Relaxed structures from a DFT study of Zn on Ga's site in Ga2O3 (R-3c)

They can include metastable forms and reference structures, such as a clean host or a free molecule. Learned potentials proposed many of the starting structures, and made any amorphous part.

A periodic cell (Ga31O48Zn, charge -1), relaxed in r2SCAN:
80
Lattice="-4.9855 -8.6352 0 -9.971 0 0 -4.9855 -2.8784 -8.9624" pbc="T T T"
Ga -14.954 -8.636 -8.663
Ga -9.963 -8.632 -8.661
Ga -12.46 -4.326 -8.66
Ga -7.483 -4.315 -8.661
O -8.926 -10.004 -7.872
O -14.167 -4.534 -7.871
O -6.811 -2.731 -7.871
O -13.994 -10.065 -7.837
O -16.67 -8.751 -7.837
O -11.701 -8.757 -7.844
O -14.197 -7.089 -7.836
O -9.205 -7.056 -7.841
O -11.476 -5.77 -7.842
O -6.503 -5.758 -7.844
O -9.225 -4.444 -7.841
O -11.702 -2.755 -7.844
Zn -4.982 -2.877 -7.139
Ga -12.467 -7.204 -7.012
Ga -7.466 -7.2 -7.012
Ga -9.972 -2.87 -7.012
Ga -17.479 -10.09 -6.43
Ga -12.435 -10.097 -6.431
Ga -9.969 -5.759 -6.429
Ga -14.952 -5.723 -6.431
O -15.72 -10.205 -5.599
O -10.748 -10.169 -5.56
O -13.215 -8.519 -5.599
O -8.23 -8.502 -5.594
O -15.928 -7.19 -5.599
O -10.949 -7.191 -5.596
O -13.213 -5.896 -5.595
O -8.237 -5.893 -5.597
O -10.721 -4.195 -5.597
O -5.762 -4.229 -5.557
O -13.399 -2.879 -5.558
O -8.466 -2.881 -5.594
Ga -14.954 -8.637 -4.787
Ga -9.973 -8.636 -4.774
Ga -12.459 -4.316 -4.774
Ga -7.476 -4.324 -4.774
Ga -4.984 -2.879 -4.275
Ga -12.464 -7.196 -4.187
Ga -7.475 -7.201 -4.187
Ga -9.967 -2.877 -4.186
O -6.494 -8.638 -3.362
O -14.199 -7.325 -3.361
O -9.215 -7.321 -3.363
O -11.701 -5.626 -3.363
O -8.99 -4.323 -3.364
O -4.003 -4.309 -3.359
O -6.711 -3.012 -3.359
O -9.212 -1.308 -3.361
O -4.236 -1.314 -3.358
O -11.491 -8.623 -3.339
O -6.727 -5.644 -3.338
O -11.688 -3.004 -3.339
Ga -9.968 -5.758 -2.53
Ga -4.976 -5.749 -2.538
Ga -7.472 -1.451 -2.537
Ga -2.501 -1.438 -2.538
Ga -9.979 -8.64 -1.952
Ga -12.459 -4.308 -1.952
Ga -7.467 -4.328 -1.952
Ga -14.954 -8.637 -1.942
O -13.217 -8.771 -1.12
O -8.247 -8.766 -1.141
O -10.731 -7.068 -1.121
O -5.737 -7.069 -1.12
O -8.455 -5.765 -1.12
O -13.433 -5.745 -1.141
O -5.734 -4.451 -1.116
O -10.72 -4.446 -1.121
O -8.226 -2.768 -1.141
O -3.249 -2.748 -1.115
O -10.952 -1.439 -1.119
O -5.966 -1.444 -1.115
Ga -12.469 -7.187 -0.29
Ga -7.479 -7.209 -0.289
Ga -9.956 -2.878 -0.288
Ga -4.983 -2.88 -0.295

A periodic cell (Ga31O48Zn, charge +1, atomic moments summing to 1.8 μB), relaxed in r2SCAN:
80
Lattice="-4.9855 -8.6352 0 -9.971 0 0 -4.9855 -2.8784 -8.9624" pbc="T T T"
Ga -14.955 -8.636 -8.686
Ga -9.978 -8.624 -8.673
Ga -12.444 -4.319 -8.676
Ga -7.48 -4.334 -8.674
O -16.694 -8.759 -7.854
O -14.193 -7.063 -7.851
O -13.973 -10.076 -7.848
O -8.971 -10.048 -7.837
O -11.705 -8.77 -7.841
O -9.213 -7.064 -7.844
O -11.478 -5.76 -7.847
O -6.487 -5.756 -7.841
O -14.18 -4.478 -7.836
O -9.212 -4.447 -7.846
O -11.712 -2.746 -7.841
O -6.751 -2.749 -7.835
Ga -12.453 -7.197 -7.019
Ga -7.479 -7.19 -7.019
Ga -9.972 -2.884 -7.02
Zn -4.985 -2.878 -6.989
Ga -17.433 -10.064 -6.436
Ga -12.479 -10.065 -6.432
Ga -14.955 -5.78 -6.431
Ga -9.968 -5.757 -6.43
O -15.709 -10.205 -5.609
O -10.747 -10.198 -5.565
O -13.222 -8.505 -5.604
O -8.228 -8.508 -5.607
O -15.935 -7.202 -5.605
O -10.947 -7.198 -5.602
O -13.219 -5.891 -5.609
O -8.23 -5.885 -5.603
O -10.728 -4.192 -5.604
O -5.734 -4.213 -5.564
O -13.43 -2.861 -5.563
O -8.46 -2.875 -5.608
Ga -14.955 -8.638 -4.774
Ga -9.948 -8.612 -4.77
Ga -12.451 -4.348 -4.768
Ga -7.508 -4.311 -4.769
Ga -12.464 -7.206 -4.189
Ga -7.469 -7.196 -4.189
Ga -9.975 -2.873 -4.191
Ga -4.985 -2.879 -4.149
O -11.479 -8.648 -3.371
O -6.495 -8.634 -3.362
O -14.196 -7.327 -3.361
O -9.205 -7.324 -3.361
O -11.709 -5.636 -3.361
O -6.714 -5.622 -3.37
O -8.993 -4.312 -3.361
O -4.002 -4.326 -3.364
O -11.714 -3.007 -3.372
O -6.726 -3.006 -3.364
O -9.216 -1.31 -3.362
O -4.221 -1.305 -3.362
Ga -9.968 -5.758 -2.546
Ga -4.979 -5.763 -2.534
Ga -7.483 -1.442 -2.535
Ga -2.485 -1.436 -2.535
Ga -14.955 -8.637 -1.949
Ga -9.963 -8.641 -1.944
Ga -12.466 -4.323 -1.945
Ga -7.476 -4.312 -1.945
O -13.218 -8.769 -1.119
O -8.227 -8.767 -1.117
O -10.721 -7.072 -1.128
O -5.738 -7.071 -1.117
O -13.443 -5.764 -1.119
O -8.456 -5.755 -1.13
O -10.727 -4.454 -1.129
O -5.739 -4.449 -1.129
O -3.247 -2.754 -1.127
O -8.237 -2.749 -1.122
O -10.95 -1.438 -1.117
O -5.962 -1.442 -1.127
Ga -12.454 -7.203 -0.313
Ga -7.476 -7.187 -0.314
Ga -9.977 -2.884 -0.318
Ga -4.983 -2.881 -0.301

A periodic cell (Ga31O48Zn, atomic moments summing to 0.9 μB), relaxed in r2SCAN:
80
Lattice="-4.9855 -8.6352 0 -9.971 0 0 -4.9855 -2.8784 -8.9624" pbc="T T T"
Ga -14.955 -8.633 -8.68
Ga -9.971 -8.629 -8.673
Ga -12.444 -4.317 -8.675
Ga -7.479 -4.312 -8.665
O -8.946 -10.035 -7.858
O -14.172 -4.49 -7.853
O -6.785 -2.734 -7.863
O -13.989 -10.062 -7.846
O -16.683 -8.755 -7.845
O -11.701 -8.758 -7.845
O -14.193 -7.062 -7.848
O -9.207 -7.062 -7.844
O -11.476 -5.761 -7.846
O -6.491 -5.753 -7.843
O -9.218 -4.446 -7.846
O -11.702 -2.749 -7.845
Ga -12.455 -7.197 -7.016
Ga -7.47 -7.194 -7.018
Ga -9.967 -2.875 -7.018
Zn -4.987 -2.876 -7.049
Ga -17.452 -10.09 -6.423
Ga -12.457 -10.088 -6.449
Ga -14.95 -5.753 -6.429
Ga -9.963 -5.755 -6.432
O -15.707 -10.204 -5.604
O -10.736 -10.189 -5.581
O -13.21 -8.514 -5.608
O -8.223 -8.506 -5.607
O -15.926 -7.195 -5.603
O -10.942 -7.195 -5.603
O -13.212 -5.891 -5.604
O -8.228 -5.887 -5.603
O -10.717 -4.193 -5.6
O -5.742 -4.215 -5.57
O -13.405 -2.875 -5.555
O -8.459 -2.876 -5.602
Ga -14.947 -8.638 -4.783
Ga -9.951 -8.624 -4.776
Ga -12.45 -4.322 -4.774
Ga -7.488 -4.314 -4.775
Ga -12.459 -7.199 -4.192
Ga -7.466 -7.197 -4.19
Ga -9.968 -2.874 -4.188
Ga -4.964 -2.879 -4.213
O -11.479 -8.637 -3.366
O -6.489 -8.634 -3.365
O -14.192 -7.325 -3.365
O -9.206 -7.319 -3.367
O -11.7 -5.629 -3.365
O -6.714 -5.629 -3.36
O -8.983 -4.316 -3.363
O -3.998 -4.321 -3.36
O -6.706 -3.007 -3.368
O -9.207 -1.307 -3.363
O -4.226 -1.306 -3.365
O -11.69 -3.006 -3.346
Ga -9.963 -5.755 -2.541
Ga -4.974 -5.757 -2.537
Ga -7.471 -1.446 -2.541
Ga -2.489 -1.436 -2.539
Ga -9.968 -8.637 -1.953
Ga -12.457 -4.312 -1.95
Ga -14.951 -8.635 -1.949
Ga -7.467 -4.319 -1.95
O -13.212 -8.768 -1.125
O -8.238 -8.766 -1.139
O -10.725 -7.068 -1.13
O -5.734 -7.068 -1.121
O -13.434 -5.753 -1.131
O -8.451 -5.759 -1.125
O -10.719 -4.448 -1.126
O -5.733 -4.447 -1.123
O -8.229 -2.754 -1.131
O -3.242 -2.748 -1.12
O -10.947 -1.433 -1.118
O -5.96 -1.441 -1.126
Ga -12.459 -7.195 -0.303
Ga -7.476 -7.207 -0.3
Ga -9.97 -2.876 -0.311
Ga -4.977 -2.878 -0.301

A periodic cell (Ga75O114Zn, charge -1), relaxed in r2SCAN:
190
Lattice="7.4783 10.0743 4.4812 12.4638 -1.4392 -4.4812 -4.9855 11.5135 -4.4812" pbc="T T T"
O 8.261 8.415 -7.87
O 5.649 10.226 -7.87
O 8.523 11.582 -7.871
Zn 7.478 10.074 -7.133
Ga 7.478 7.228 -6.427
Ga 5.012 11.496 -6.427
Ga 9.942 11.498 -6.427
O 9.215 4.439 -5.599
O 6.496 5.756 -5.604
O 11.486 5.753 -5.605
O 4.218 7.058 -5.598
O 9.223 7.056 -5.597
O 6.702 8.726 -5.552
O 1.731 8.762 -5.605
O 11.718 8.758 -5.598
O 3.991 10.071 -5.597
O 9.032 10.076 -5.553
O 1.728 11.386 -5.599
O 6.698 11.418 -5.553
O 11.708 11.383 -5.604
O 4.229 13.082 -5.604
O 9.218 13.094 -5.597
O 6.496 14.404 -5.598
O 11.488 14.396 -5.599
O 9.215 15.705 -5.605
Ga 7.476 4.319 -4.783
Ga 12.461 4.317 -4.778
Ga 0 8.636 -4.778
Ga 4.984 8.63 -4.77
Ga 9.974 8.637 -4.771
Ga 12.462 12.95 -4.783
Ga 2.495 12.952 -4.783
Ga 7.474 12.954 -4.771
Ga 9.971 17.268 -4.778
Ga 7.477 10.074 -4.264
Ga 12.469 1.442 -4.183
Ga 4.985 5.755 -4.19
Ga 9.969 5.758 -4.189
Ga -2.493 10.067 -4.182
Ga 2.494 10.073 -4.189
Ga 12.464 10.075 -4.19
Ga 4.984 14.391 -4.191
Ga 9.969 14.39 -4.19
Ga 12.457 18.713 -4.182
O 8.429 0.02 -3.355
O 10.731 1.321 -3.364
O 8.231 3.012 -3.364
O 13.223 3.024 -3.364
O 5.964 4.315 -3.364
O 10.948 4.319 -3.362
O 3.247 5.627 -3.362
O 8.231 5.629 -3.364
O 13.219 5.633 -3.364
O 0.761 7.323 -3.363
O 10.73 7.321 -3.357
O -1.501 8.623 -3.364
O 3.467 8.634 -3.357
O 8.463 8.639 -3.35
O 13.444 8.633 -3.362
O 0.759 9.945 -3.362
O -1.73 11.633 -3.363
O 3.251 11.644 -3.364
O 8.227 11.644 -3.35
O 13.221 11.643 -3.364
O 10.95 12.949 -3.364
O 0.985 12.952 -3.364
O -1.705 14.277 -3.355
O 3.248 14.264 -3.364
O 8.236 14.267 -3.357
O 13.217 14.257 -3.364
O 15.708 15.925 -3.355
O 5.742 15.961 -3.362
O 10.726 15.957 -3.362
O 8.453 17.266 -3.364
O 13.431 17.268 -3.363
O 10.71 18.574 -3.364
O 5.726 7.308 -3.336
O 5.743 9.938 -3.35
O 10.748 9.941 -3.336
O 5.958 12.973 -3.337
Ga 4.982 2.881 -2.535
Ga 9.969 2.875 -2.535
Ga 14.961 2.873 -2.537
Ga -2.5 7.193 -2.537
Ga 2.494 7.196 -2.533
Ga 7.478 7.206 -2.545
Ga 12.462 7.197 -2.533
Ga -0.002 11.515 -2.535
Ga 4.994 11.508 -2.545
Ga 9.961 11.508 -2.545
Ga 14.954 11.509 -2.535
Ga 2.496 15.831 -2.535
Ga 7.477 15.828 -2.533
Ga 12.466 15.831 -2.535
Ga 9.972 20.155 -2.537
Ga 2.495 4.322 -1.952
Ga 7.478 4.322 -1.953
Ga 14.95 8.635 -1.952
Ga 2.496 12.949 -1.953
Ga 12.458 12.951 -1.953
Ga 4.988 17.265 -1.952
Ga 4.981 0.001 -1.944
Ga 12.463 4.32 -1.95
Ga 0.001 8.633 -1.949
Ga 4.987 8.636 -1.947
Ga 9.968 8.636 -1.947
Ga 7.478 12.949 -1.947
Ga 17.449 12.948 -1.944
Ga 0.003 17.272 -1.944
Ga 9.968 17.269 -1.949
O 4.227 1.572 -1.122
O 1.518 2.891 -1.144
O 6.499 2.881 -1.125
O -0.756 4.19 -1.125
O 4.232 4.194 -1.126
O 9.212 4.19 -1.122
O 1.736 5.888 -1.122
O 6.722 5.885 -1.12
O 11.707 5.885 -1.121
O 16.689 5.885 -1.124
O 4.003 7.196 -1.117
O 8.991 7.194 -1.12
O 13.973 7.195 -1.122
O 1.736 8.505 -1.121
O 6.721 8.503 -1.114
O 11.707 8.503 -1.117
O 16.678 8.504 -1.143
O 4.227 10.203 -1.12
O 9.215 10.203 -1.115
O 14.192 10.203 -1.126
O 1.515 11.513 -1.122
O 6.496 11.514 -1.114
O 11.483 11.514 -1.121
O 16.465 11.509 -1.121
O 4.228 12.822 -1.121
O 9.214 12.824 -1.121
O 14.196 12.822 -1.125
O 1.737 14.518 -1.125
O 6.723 14.521 -1.117
O 11.705 14.517 -1.122
O 4.008 15.824 -1.126
O 8.99 15.83 -1.121
O 1.741 17.139 -1.122
O 6.723 17.138 -1.122
O 4.236 18.826 -1.144
O 6.499 20.146 -1.124
Ga 2.486 1.45 -0.285
Ga 4.986 5.759 -0.295
Ga 9.971 5.757 -0.297
Ga 2.493 10.073 -0.297
Ga 7.477 10.074 -0.295
Ga 12.46 10.073 -0.295
Ga 17.442 10.063 -0.285
Ga 4.986 14.389 -0.295
Ga 9.969 14.391 -0.297
Ga 2.505 18.709 -0.285
Ga 4.992 2.881 0.294
Ga 2.491 7.194 0.295
Ga 7.478 7.194 0.291
Ga 12.465 7.195 0.295
Ga 4.983 11.514 0.291
Ga 9.972 11.514 0.291
Ga 14.949 11.518 0.295
Ga 2.491 15.823 0.294
Ga 7.477 15.832 0.295
O 5.749 4.452 1.119
O 3.475 5.758 1.119
O 8.458 5.753 1.114
O 5.742 7.068 1.12
O 10.73 7.067 1.115
O 3.247 8.762 1.115
O 8.233 8.762 1.117
O 13.217 8.766 1.119
O 5.963 10.076 1.116
O 10.949 10.073 1.12
O 3.246 11.385 1.114
O 8.236 11.385 1.116
O 13.211 11.388 1.119
O 5.742 13.081 1.12
O 10.728 13.084 1.114
O 3.473 14.382 1.118
O 8.456 14.393 1.114
O 5.741 15.699 1.119
Ga 4.985 8.638 1.948
Ga 9.967 8.633 1.948
Ga 7.48 12.95 1.948
Ga 7.477 10.074 2.538
O 6.496 8.634 3.357
O 9.215 9.943 3.357
O 6.721 11.643 3.357

A periodic cell (Ga75O114Zn, charge +1, atomic moments summing to 1.8 μB), relaxed in r2SCAN:
190
Lattice="7.4783 10.0743 4.4812 12.4638 -1.4392 -4.4812 -4.9855 11.5135 -4.4812" pbc="T T T"
O 8.253 8.476 -7.835
O 5.709 10.205 -7.835
O 8.476 11.543 -7.836
Zn 7.479 10.075 -6.983
Ga 7.479 7.18 -6.432
Ga 4.972 11.522 -6.432
Ga 9.984 11.523 -6.433
O 9.215 4.449 -5.605
O 6.498 5.755 -5.603
O 11.483 5.76 -5.601
O 4.231 7.07 -5.603
O 9.211 7.065 -5.603
O 6.728 8.745 -5.563
O 1.739 8.765 -5.601
O 11.705 8.765 -5.603
O 4.006 10.08 -5.603
O 9.004 10.09 -5.564
O 1.738 11.385 -5.605
O 6.702 11.39 -5.563
O 11.709 11.385 -5.604
O 4.228 13.084 -5.603
O 9.217 13.081 -5.604
O 6.499 14.391 -5.602
O 11.482 14.392 -5.605
O 9.213 15.701 -5.601
Ga 7.48 4.314 -4.777
Ga 12.464 4.32 -4.779
Ga 0.003 8.635 -4.779
Ga 4.956 8.64 -4.765
Ga 9.982 8.609 -4.765
Ga 2.489 12.955 -4.777
Ga 7.496 12.976 -4.766
Ga 12.465 12.956 -4.777
Ga 9.969 17.271 -4.779
Ga 12.455 1.451 -4.195
Ga 9.971 5.749 -4.185
Ga 4.987 5.755 -4.19
Ga -2.477 10.077 -4.196
Ga 2.487 10.081 -4.186
Ga 12.466 10.078 -4.191
Ga 4.983 14.395 -4.189
Ga 9.978 14.397 -4.186
Ga 12.459 18.696 -4.195
Ga 7.479 10.075 -4.147
O 8.463 -0.008 -3.365
O 10.727 1.304 -3.357
O 8.235 3.006 -3.362
O 13.218 3.01 -3.362
O 5.968 4.319 -3.364
O 10.952 4.315 -3.363
O 3.253 5.631 -3.362
O 8.236 5.625 -3.362
O 13.218 5.629 -3.362
O 0.758 7.329 -3.361
O 5.749 7.33 -3.368
O 10.724 7.324 -3.359
O -1.51 8.636 -3.363
O 3.473 8.641 -3.36
O 8.461 8.631 -3.359
O 13.441 8.638 -3.363
O 0.754 9.947 -3.363
O 5.737 9.948 -3.36
O 10.72 9.951 -3.37
O -1.742 11.648 -3.357
O 3.246 11.646 -3.362
O 8.238 11.649 -3.36
O 13.219 11.645 -3.364
O 5.965 12.947 -3.367
O 0.977 12.955 -3.363
O 10.953 12.956 -3.363
O -1.745 14.265 -3.364
O 3.249 14.263 -3.363
O 8.238 14.262 -3.359
O 13.222 14.267 -3.363
O 5.743 15.959 -3.362
O 10.729 15.964 -3.363
O 15.72 15.969 -3.364
O 8.46 17.27 -3.362
O 13.45 17.274 -3.356
O 10.728 18.58 -3.362
Ga 4.987 2.881 -2.538
Ga 9.971 2.881 -2.537
Ga 14.953 2.888 -2.536
Ga -2.483 7.196 -2.534
Ga 2.494 7.196 -2.535
Ga 7.484 7.189 -2.53
Ga 12.465 7.198 -2.535
Ga 0.002 11.513 -2.537
Ga 4.977 11.514 -2.529
Ga 9.975 11.523 -2.53
Ga 14.954 11.515 -2.538
Ga 2.492 15.83 -2.538
Ga 7.479 15.833 -2.534
Ga 12.461 15.831 -2.537
Ga 9.966 20.143 -2.536
Ga -0.002 17.27 -1.95
Ga 4.988 0.001 -1.95
Ga 2.495 4.321 -1.947
Ga 7.478 4.317 -1.948
Ga 12.462 4.321 -1.948
Ga 0.004 8.637 -1.949
Ga 4.987 8.638 -1.936
Ga 9.969 8.636 -1.937
Ga 14.954 8.637 -1.947
Ga 2.491 12.955 -1.948
Ga 7.48 12.953 -1.937
Ga 12.465 12.955 -1.949
Ga 17.449 12.956 -1.949
Ga 4.987 17.269 -1.946
Ga 9.97 17.269 -1.948
O 4.231 1.568 -1.122
O 1.512 2.877 -1.122
O 6.497 2.879 -1.122
O -0.757 4.188 -1.122
O 4.229 4.187 -1.12
O 9.215 4.188 -1.122
O 1.737 5.888 -1.121
O 6.721 5.887 -1.123
O 11.707 5.888 -1.122
O 16.694 5.887 -1.121
O 4.008 7.197 -1.124
O 8.99 7.196 -1.118
O 13.976 7.197 -1.121
O 1.738 8.507 -1.122
O 6.725 8.506 -1.123
O 11.706 8.508 -1.124
O 16.696 8.507 -1.122
O 4.229 10.206 -1.118
O 9.214 10.207 -1.123
O 14.202 10.205 -1.12
O 1.511 11.515 -1.124
O 6.496 11.513 -1.123
O 11.484 11.514 -1.124
O 16.469 11.517 -1.122
O 4.229 12.826 -1.122
O 9.216 12.825 -1.118
O 14.201 12.824 -1.123
O 1.735 14.523 -1.123
O 6.721 14.521 -1.123
O 11.708 14.523 -1.123
O 4.003 15.834 -1.12
O 8.991 15.832 -1.121
O 1.734 17.14 -1.122
O 6.723 17.141 -1.12
O 4.227 18.841 -1.122
O 6.498 20.151 -1.121
Ga 2.498 1.436 -0.313
Ga 4.984 5.757 -0.296
Ga 9.972 5.757 -0.295
Ga 2.491 10.076 -0.294
Ga 7.478 10.076 -0.294
Ga 12.465 10.075 -0.297
Ga 17.449 10.082 -0.313
Ga 4.986 14.395 -0.296
Ga 9.973 14.394 -0.294
Ga 2.487 18.707 -0.312
Ga 4.987 2.88 0.291
Ga 2.49 7.198 0.295
Ga 7.478 7.196 0.296
Ga 12.464 7.195 0.295
Ga 4.984 11.516 0.297
Ga 9.973 11.515 0.296
Ga 14.955 11.515 0.29
Ga 2.492 15.831 0.291
Ga 7.481 15.834 0.296
O 5.739 4.447 1.12
O 3.473 5.759 1.118
O 8.459 5.757 1.121
O 5.742 7.069 1.12
O 10.727 7.066 1.121
O 3.248 8.767 1.121
O 8.233 8.766 1.121
O 13.219 8.765 1.119
O 5.967 10.077 1.121
O 10.951 10.075 1.12
O 3.248 11.386 1.121
O 8.235 11.384 1.121
O 13.223 11.384 1.119
O 5.742 13.084 1.121
O 10.728 13.084 1.121
O 3.473 14.396 1.118
O 8.461 14.394 1.12
O 5.743 15.703 1.119
Ga 4.985 8.637 1.941
Ga 9.971 8.636 1.94
Ga 7.48 12.954 1.941
Ga 7.478 10.075 2.531
O 6.498 8.64 3.368
O 9.211 9.943 3.366
O 6.726 11.641 3.367

A periodic cell (Ga75O114Zn, atomic moments summing to 0.9 μB), relaxed in r2SCAN:
190
Lattice="7.4783 10.0743 4.4812 12.4638 -1.4392 -4.4812 -4.9855 11.5135 -4.4812" pbc="T T T"
O 5.672 10.22 -7.857
O 8.494 11.552 -7.851
O 8.254 8.464 -7.848
Zn 7.471 10.077 -7.041
Ga 7.48 7.202 -6.427
Ga 4.98 11.503 -6.447
Ga 9.961 11.5 -6.42
O 9.214 4.444 -5.603
O 6.5 5.757 -5.603
O 11.486 5.756 -5.6
O 4.225 7.066 -5.599
O 9.218 7.065 -5.599
O 6.719 8.741 -5.566
O 1.736 8.761 -5.601
O 11.714 8.759 -5.599
O 3.999 10.072 -5.596
O 1.731 11.383 -5.6
O 6.704 11.396 -5.574
O 11.71 11.384 -5.602
O 4.229 13.076 -5.604
O 9.215 13.083 -5.599
O 6.499 14.394 -5.599
O 11.485 14.391 -5.601
O 9.214 15.7 -5.601
O 9.022 10.084 -5.544
Ga 7.479 4.317 -4.777
Ga 12.463 4.316 -4.776
Ga 0.002 8.634 -4.776
Ga 4.975 8.635 -4.77
Ga 9.981 8.633 -4.765
Ga 2.493 12.95 -4.78
Ga 7.487 12.964 -4.77
Ga 12.464 12.951 -4.778
Ga 9.972 17.268 -4.777
Ga 12.458 1.442 -4.19
Ga 4.985 5.755 -4.191
Ga 9.97 5.755 -4.187
Ga -2.484 10.077 -4.189
Ga 2.489 10.077 -4.186
Ga 7.492 10.07 -4.199
Ga 12.465 10.076 -4.188
Ga 4.984 14.39 -4.191
Ga 9.975 14.392 -4.186
Ga 12.453 18.717 -4.184
O 8.434 0.01 -3.36
O 10.728 1.314 -3.361
O 8.232 3.008 -3.362
O 13.22 3.011 -3.362
O 5.964 4.318 -3.363
O 10.949 4.317 -3.362
O 3.251 5.63 -3.362
O 8.233 5.627 -3.36
O 13.219 5.628 -3.361
O 0.759 7.324 -3.36
O 5.741 7.319 -3.356
O 10.728 7.321 -3.356
O -1.508 8.633 -3.364
O 3.473 8.637 -3.358
O 8.462 8.629 -3.352
O 13.442 8.633 -3.363
O 0.756 9.947 -3.36
O 5.746 9.944 -3.361
O -1.734 11.64 -3.358
O 3.25 11.643 -3.361
O 8.232 11.648 -3.356
O 13.222 11.644 -3.363
O 0.981 12.952 -3.362
O 5.964 12.953 -3.359
O 10.952 12.952 -3.361
O -1.729 14.266 -3.356
O 3.25 14.262 -3.363
O 8.237 14.264 -3.357
O 13.221 14.265 -3.362
O 5.742 15.955 -3.36
O 10.728 15.959 -3.361
O 15.716 15.958 -3.36
O 8.455 17.266 -3.362
O 13.442 17.276 -3.358
O 10.715 18.576 -3.36
O 10.742 9.942 -3.342
Ga 4.984 2.88 -2.534
Ga 9.97 2.876 -2.536
Ga 14.955 2.875 -2.535
Ga -2.489 7.198 -2.532
Ga 2.494 7.196 -2.533
Ga 7.482 7.197 -2.533
Ga 12.463 7.195 -2.532
Ga 0.001 11.514 -2.531
Ga 4.987 11.506 -2.536
Ga 9.97 11.511 -2.536
Ga 14.955 11.511 -2.534
Ga 2.493 15.829 -2.535
Ga 7.478 15.831 -2.532
Ga 12.464 15.834 -2.535
Ga 9.967 20.149 -2.536
Ga 14.949 8.634 -1.951
Ga 4.983 0.001 -1.946
Ga 2.494 4.32 -1.949
Ga 7.477 4.316 -1.95
Ga 12.463 4.317 -1.949
Ga 0.002 8.634 -1.946
Ga 4.989 8.634 -1.943
Ga 9.97 8.634 -1.941
Ga 7.479 12.949 -1.941
Ga 17.448 12.949 -1.944
Ga 2.493 12.95 -1.949
Ga 12.463 12.952 -1.95
Ga -0.001 17.268 -1.945
Ga 4.987 17.266 -1.948
Ga 9.969 17.268 -1.948
O 4.226 1.568 -1.12
O 1.514 2.883 -1.129
O 6.498 2.878 -1.12
O -0.756 4.188 -1.123
O 4.229 4.189 -1.12
O 9.213 4.186 -1.122
O 1.736 5.885 -1.122
O 6.721 5.883 -1.121
O 11.707 5.882 -1.119
O 16.694 5.883 -1.121
O 4.007 7.194 -1.119
O 8.992 7.192 -1.115
O 13.974 7.192 -1.121
O 1.738 8.504 -1.121
O 6.722 8.502 -1.117
O 11.706 8.502 -1.116
O 16.68 8.501 -1.137
O 4.229 10.2 -1.12
O 9.215 10.203 -1.117
O 14.194 10.203 -1.125
O 1.517 11.512 -1.12
O 6.496 11.512 -1.118
O 11.484 11.514 -1.119
O 16.467 11.51 -1.12
O 4.231 12.825 -1.123
O 9.216 12.823 -1.119
O 14.199 12.825 -1.123
O 1.738 14.52 -1.121
O 6.721 14.519 -1.12
O 11.707 14.519 -1.123
O 4.005 15.829 -1.12
O 8.99 15.83 -1.119
O 1.738 17.142 -1.121
O 6.722 17.14 -1.12
O 4.23 18.834 -1.127
O 6.497 20.146 -1.121
Ga 2.489 1.442 -0.293
Ga 4.985 5.755 -0.293
Ga 9.972 5.753 -0.293
Ga 2.493 10.072 -0.295
Ga 7.478 10.073 -0.296
Ga 12.462 10.072 -0.295
Ga 17.439 10.06 -0.294
Ga 4.986 14.392 -0.293
Ga 9.972 14.391 -0.295
Ga 2.49 18.713 -0.3
Ga 4.986 2.877 0.295
Ga 2.491 7.193 0.295
Ga 7.477 7.194 0.295
Ga 12.464 7.194 0.296
Ga 4.983 11.513 0.295
Ga 9.971 11.514 0.295
Ga 14.949 11.516 0.292
Ga 2.492 15.831 0.294
Ga 7.478 15.832 0.296
O 5.743 4.446 1.121
O 3.472 5.754 1.121
O 8.458 5.754 1.12
O 5.742 7.067 1.123
O 10.727 7.066 1.122
O 3.246 8.761 1.117
O 8.231 8.762 1.122
O 13.215 8.764 1.122
O 5.966 10.074 1.119
O 10.949 10.075 1.121
O 3.246 11.386 1.116
O 8.235 11.384 1.12
O 13.214 11.387 1.12
O 5.741 13.082 1.12
O 10.727 13.083 1.12
O 3.472 14.392 1.12
O 8.457 14.392 1.118
O 5.741 15.703 1.122
Ga 4.982 8.637 1.946
Ga 9.968 8.636 1.944
Ga 7.478 12.95 1.945
Ga 7.477 10.075 2.536
O 6.497 8.637 3.362
O 9.215 9.944 3.361
O 6.719 11.642 3.362
